Relaxed structures: In3Se2S

In In3Se2S at 3 GPa, every In atom was replaced by Al or Ga. Each began in the structure of In3Se2S, and the atoms and the lattice relaxed at 3 GPa within its symmetry.

In3Se2S (P3m1), at 3 GPa, relaxed in r2SCAN+D3(BJ) (VASP):
{"group": "P3m1", "cell": {"a": 3.901, "c": 23.889}, "sites": [["In", "1a", 0, 0, 0.1061], ["In", "1a", 0, 0, 0.9912], ["In", "1b", "1/3", "2/3", 0.6728], ["In", "1b", "1/3", "2/3", 0.7877], ["In", "1c", "2/3", "1/3", 0.3321], ["In", "1c", "2/3", "1/3", 0.4468], ["S", "1a", 0, 0, 0.8345], ["S", "1c", "2/3", "1/3", 0.9443], ["Se", "1a", 0, 0, 0.6179], ["Se", "1b", "1/3", "2/3", 0.2773], ["Se", "1b", "1/3", "2/3", 0.5015], ["Se", "1c", "2/3", "1/3", 0.1608]]}

In3Se2S (P3m1), at 3 GPa, relaxed in HSE06+D3(BJ) (VASP):
{"group": "P3m1", "cell": {"a": 3.861, "c": 23.488}, "sites": [["In", "1a", 0, 0, 0.1071], ["In", "1a", 0, 0, 0.991], ["In", "1b", "1/3", "2/3", 0.6718], ["In", "1b", "1/3", "2/3", 0.7879], ["In", "1c", "2/3", "1/3", 0.3316], ["In", "1c", "2/3", "1/3", 0.4473], ["S", "1a", 0, 0, 0.8354], ["S", "1c", "2/3", "1/3", 0.9434], ["Se", "1a", 0, 0, 0.6161], ["Se", "1b", "1/3", "2/3", 0.2758], ["Se", "1b", "1/3", "2/3", 0.5029], ["Se", "1c", "2/3", "1/3", 0.1627]]}

In3Se2S (P3m1), at 3 GPa, relaxed in LDA (SIESTA):
{"group": "P3m1", "cell": {"a": 3.885, "c": 23.403}, "sites": [["In", "1a", 0, 0, 0.1057], ["In", "1a", 0, 0, 0.9898], ["In", "1b", "1/3", "2/3", 0.6733], ["In", "1b", "1/3", "2/3", 0.7892], ["In", "1c", "2/3", "1/3", 0.3317], ["In", "1c", "2/3", "1/3", 0.4473], ["S", "1a", 0, 0, 0.8379], ["S", "1c", "2/3", "1/3", 0.9409], ["Se", "1a", 0, 0, 0.6162], ["Se", "1b", "1/3", "2/3", 0.2746], ["Se", "1b", "1/3", "2/3", 0.5041], ["Se", "1c", "2/3", "1/3", 0.1625]]}

Al3Se2S (P3m1), at 3 GPa, relaxed in r2SCAN+D3(BJ) (VASP):
{"group": "P3m1", "cell": {"a": 3.624, "c": 23.219}, "sites": [["Al", "1a", 0, 0, 0.1035], ["Al", "1a", 0, 0, 0.9939], ["Al", "1b", "1/3", "2/3", 0.6754], ["Al", "1b", "1/3", "2/3", 0.785], ["Al", "1c", "2/3", "1/3", 0.3346], ["Al", "1c", "2/3", "1/3", 0.4441], ["S", "1a", 0, 0, 0.8276], ["S", "1c", "2/3", "1/3", 0.9513], ["Se", "1a", 0, 0, 0.6247], ["Se", "1b", "1/3", "2/3", 0.2839], ["Se", "1b", "1/3", "2/3", 0.4948], ["Se", "1c", "2/3", "1/3", 0.1542]]}

Al3Se2S (P3m1), at 3 GPa, relaxed in rev-vdW-DF2 (VASP):
{"group": "P3m1", "cell": {"a": 3.639, "c": 23.191}, "sites": [["Al", "1a", 0, 0, 0.1036], ["Al", "1a", 0, 0, 0.9935], ["Al", "1b", "1/3", "2/3", 0.6753], ["Al", "1b", "1/3", "2/3", 0.7853], ["Al", "1c", "2/3", "1/3", 0.3345], ["Al", "1c", "2/3", "1/3", 0.4444], ["S", "1a", 0, 0, 0.829], ["S", "1c", "2/3", "1/3", 0.9498], ["Se", "1a", 0, 0, 0.6232], ["Se", "1b", "1/3", "2/3", 0.2823], ["Se", "1b", "1/3", "2/3", 0.4965], ["Se", "1c", "2/3", "1/3", 0.1556]]}

Al3Se2S (P3m1), at 3 GPa, relaxed in HSE06+D3(BJ) (VASP):
{"group": "P3m1", "cell": {"a": 3.585, "c": 22.88}, "sites": [["Al", "1a", 0, 0, 0.1042], ["Al", "1a", 0, 0, 0.9938], ["Al", "1b", "1/3", "2/3", 0.6746], ["Al", "1b", "1/3", "2/3", 0.785], ["Al", "1c", "2/3", "1/3", 0.3343], ["Al", "1c", "2/3", "1/3", 0.4446], ["S", "1a", 0, 0, 0.8288], ["S", "1c", "2/3", "1/3", 0.9501], ["Se", "1a", 0, 0, 0.6227], ["Se", "1b", "1/3", "2/3", 0.2824], ["Se", "1b", "1/3", "2/3", 0.4964], ["Se", "1c", "2/3", "1/3", 0.1561]]}

Al3Se2S (P3m1), at 3 GPa, relaxed in LDA (SIESTA):
{"group": "P3m1", "cell": {"a": 3.601, "c": 23.035}, "sites": [["Al", "1a", 0, 0, 0.1031], ["Al", "1a", 0, 0, 0.9929], ["Al", "1b", "1/3", "2/3", 0.6757], ["Al", "1b", "1/3", "2/3", 0.7859], ["Al", "1c", "2/3", "1/3", 0.3344], ["Al", "1c", "2/3", "1/3", 0.4445], ["S", "1a", 0, 0, 0.8307], ["S", "1c", "2/3", "1/3", 0.9482], ["Se", "1a", 0, 0, 0.623], ["Se", "1b", "1/3", "2/3", 0.2816], ["Se", "1b", "1/3", "2/3", 0.4972], ["Se", "1c", "2/3", "1/3", 0.1558]]}

Ga3Se2S (P3m1), at 3 GPa, relaxed in r2SCAN+D3(BJ) (VASP):
{"group": "P3m1", "cell": {"a": 3.645, "c": 22.686}, "sites": [["Ga", "1a", 0, 0, 0.1017], ["Ga", "1a", 0, 0, 0.9957], ["Ga", "1b", "1/3", "2/3", 0.6773], ["Ga", "1b", "1/3", "2/3", 0.7833], ["Ga", "1c", "2/3", "1/3", 0.3365], ["Ga", "1c", "2/3", "1/3", 0.4422], ["S", "1a", 0, 0, 0.828], ["S", "1c", "2/3", "1/3", 0.9509], ["Se", "1a", 0, 0, 0.6249], ["Se", "1b", "1/3", "2/3", 0.284], ["Se", "1b", "1/3", "2/3", 0.4945], ["Se", "1c", "2/3", "1/3", 0.154]]}

Ga3Se2S (P3m1), at 3 GPa, relaxed in rev-vdW-DF2 (VASP):
{"group": "P3m1", "cell": {"a": 3.672, "c": 22.654}, "sites": [["Ga", "1a", 0, 0, 0.1021], ["Ga", "1a", 0, 0, 0.9953], ["Ga", "1b", "1/3", "2/3", 0.6768], ["Ga", "1b", "1/3", "2/3", 0.7836], ["Ga", "1c", "2/3", "1/3", 0.3362], ["Ga", "1c", "2/3", "1/3", 0.4428], ["S", "1a", 0, 0, 0.8293], ["S", "1c", "2/3", "1/3", 0.9494], ["Se", "1a", 0, 0, 0.6231], ["Se", "1b", "1/3", "2/3", 0.2825], ["Se", "1b", "1/3", "2/3", 0.4963], ["Se", "1c", "2/3", "1/3", 0.1556]]}

Ga3Se2S (P3m1), at 3 GPa, relaxed in HSE06+D3(BJ) (VASP):
{"group": "P3m1", "cell": {"a": 3.617, "c": 22.361}, "sites": [["Ga", "1a", 0, 0, 0.103], ["Ga", "1a", 0, 0, 0.9955], ["Ga", "1b", "1/3", "2/3", 0.6759], ["Ga", "1b", "1/3", "2/3", 0.7834], ["Ga", "1c", "2/3", "1/3", 0.3358], ["Ga", "1c", "2/3", "1/3", 0.4431], ["S", "1a", 0, 0, 0.8289], ["S", "1c", "2/3", "1/3", 0.9499], ["Se", "1a", 0, 0, 0.6226], ["Se", "1b", "1/3", "2/3", 0.2825], ["Se", "1b", "1/3", "2/3", 0.4962], ["Se", "1c", "2/3", "1/3", 0.1562]]}

Ga3Se2S (P3m1), at 3 GPa, relaxed in LDA (SIESTA):
{"group": "P3m1", "cell": {"a": 3.638, "c": 22.364}, "sites": [["Ga", "1a", 0, 0, 0.1013], ["Ga", "1a", 0, 0, 0.9944], ["Ga", "1b", "1/3", "2/3", 0.6777], ["Ga", "1b", "1/3", "2/3", 0.7846], ["Ga", "1c", "2/3", "1/3", 0.3361], ["Ga", "1c", "2/3", "1/3", 0.4428], ["S", "1a", 0, 0, 0.831], ["S", "1c", "2/3", "1/3", 0.9478], ["Se", "1a", 0, 0, 0.6233], ["Se", "1b", "1/3", "2/3", 0.2817], ["Se", "1b", "1/3", "2/3", 0.497], ["Se", "1c", "2/3", "1/3", 0.1554]]}
